Relaxed structures: Ag2HgSiSSe3

In Ag2HgSiSSe3, every Ag atom was replaced by Li, K or Au. Each began in the structure of Ag2HgSiSSe3, and the atoms and the lattice relaxed within its symmetry.

Ag2HgSiSSe3 (Cm), relaxed in BEEF-vdW (VASP):
{"group": "Cm", "cell": {"a": 8.61, "b": 8.294, "c": 7.265, "beta": 125.36}, "sites": [["Ag", "4b", 0.4676, 0.2754, 0.9961], ["Hg", "2a", 0.0608, 0.5, 0.507], ["S", "2a", 0.1221, 0, 0.2888], ["Se", "2a", 0.1699, 0.5, 0.2249], ["Se", "4b", 0.0942, 0.2177, 0.7195], ["Si", "2a", 0.0024, 0, 0.4726]]}

Li2HgSiSSe3 (Cm), relaxed in PBEsol (our DFT code):
{"group": "Cm", "cell": {"a": 7.94, "b": 8.041, "c": 6.886, "beta": 124.59}, "sites": [["Hg", "2a", 0.4982, 0, 0.5105], ["Li", "4b", 0.0044, 0.2353, 0.9995], ["S", "2a", 0.398, 0.5, 0.7455], ["Se", "2a", 0.3494, 0, 0.774], ["Se", "4b", 0.3833, 0.2803, 0.264], ["Si", "2a", 0.0001, 0, 0.5184]]}

Li2HgSiSSe3 (Cm), relaxed in r2SCAN (our DFT code):
{"group": "Cm", "cell": {"a": 8.024, "b": 8.107, "c": 6.927, "beta": 124.86}, "sites": [["Hg", "2a", 0.497, 0, 0.5073], ["Li", "4b", 0.0038, 0.2363, 0.0003], ["S", "2a", 0.4009, 0.5, 0.7454], ["Se", "2a", 0.3476, 0, 0.7709], ["Se", "4b", 0.3835, 0.2824, 0.2657], ["Si", "2a", 0.001, 0, 0.5199]]}

Au2HgSiSSe3 (Cm), relaxed in HSE06 (our DFT code):
{"group": "Cm", "cell": {"a": 9.007, "b": 7.879, "c": 7.347, "beta": 126.09}, "sites": [["Au", "4b", 0.3998, 0.3067, 0.9862], ["Hg", "2a", 0.121, 0, 0.4962], ["S", "2a", 0.3348, 0.5, 0.6982], ["Se", "2a", 0.4707, 0, 0.7766], ["Se", "4b", 0.3923, 0.2346, 0.3032], ["Si", "2a", 0.0437, 0.5, 0.5257]]}

Au2HgSiSSe3 (Cm), relaxed in PBEsol (our DFT code) (doubtful: it relaxed to a cell whose proportions differ from the given one's by over 8%):
{"group": "Cm", "cell": {"a": 8.548, "b": 8.021, "c": 6.892, "beta": 127.25}, "sites": [["Au", "4b", 0.4374, 0.2978, 0.0017], ["Hg", "2a", 0.1032, 0.5, 0.5168], ["S", "2a", 0.1537, 0, 0.2996], ["Se", "2a", 0.1675, 0.5, 0.1962], ["Se", "4b", 0.0862, 0.2253, 0.7221], ["Si", "2a", 0.0074, 0, 0.4644]]}

Au2HgSiSSe3 (Cm), relaxed in BEEF-vdW (VASP):
{"group": "Cm", "cell": {"a": 9.201, "b": 8.036, "c": 7.477, "beta": 127.25}, "sites": [["Au", "4b", 0.3969, 0.3081, 0.9858], ["Hg", "2a", 0.1254, 0, 0.5047], ["S", "2a", 0.3353, 0.5, 0.6962], ["Se", "2a", 0.4828, 0, 0.7814], ["Se", "4b", 0.3864, 0.2323, 0.2991], ["Si", "2a", 0.0443, 0.5, 0.5233]]}

Au2HgSiSSe3 (Cm), held on the lattice of Ag2HgSiSSe3, relaxed in HSE06 (our DFT code):
{"group": "Cm", "cell": {"a": 8.149, "b": 8.208, "c": 7.235, "beta": 123.86}, "sites": [["Au", "4b", 0.0702, 0.192, 0.9953], ["Hg", "2a", 0.4189, 0, 0.4951], ["S", "2a", 0.3543, 0.5, 0.7171], ["Se", "2a", 0.3134, 0, 0.7703], ["Se", "4b", 0.4075, 0.2777, 0.2903], ["Si", "2a", 0.4791, 0.5, 0.5216]]}

Au2HgSiSSe3 (Cm), held on the lattice of Ag2HgSiSSe3, relaxed in PBEsol (our DFT code):
{"group": "Cm", "cell": {"a": 8.131, "b": 8.168, "c": 7.06, "beta": 124.72}, "sites": [["Au", "4b", 0.0596, 0.1963, 0.9967], ["Hg", "2a", 0.4199, 0, 0.4933], ["S", "2a", 0.3487, 0.5, 0.7134], ["Se", "2a", 0.3277, 0, 0.7882], ["Se", "4b", 0.4101, 0.277, 0.2808], ["Si", "2a", 0.4856, 0.5, 0.5256]]}

Au2HgSiSSe3 (Cm), held on the lattice of Ag2HgSiSSe3, relaxed in r2SCAN (our DFT code):
{"group": "Cm", "cell": {"a": 8.238, "b": 8.171, "c": 7.163, "beta": 124.51}, "sites": [["Au", "4b", 0.0733, 0.1905, 0.994], ["Hg", "2a", 0.4127, 0, 0.4975], ["S", "2a", 0.3494, 0.5, 0.7127], ["Se", "2a", 0.313, 0, 0.7788], ["Se", "4b", 0.4103, 0.2768, 0.2882], ["Si", "2a", 0.4788, 0.5, 0.5221]]}
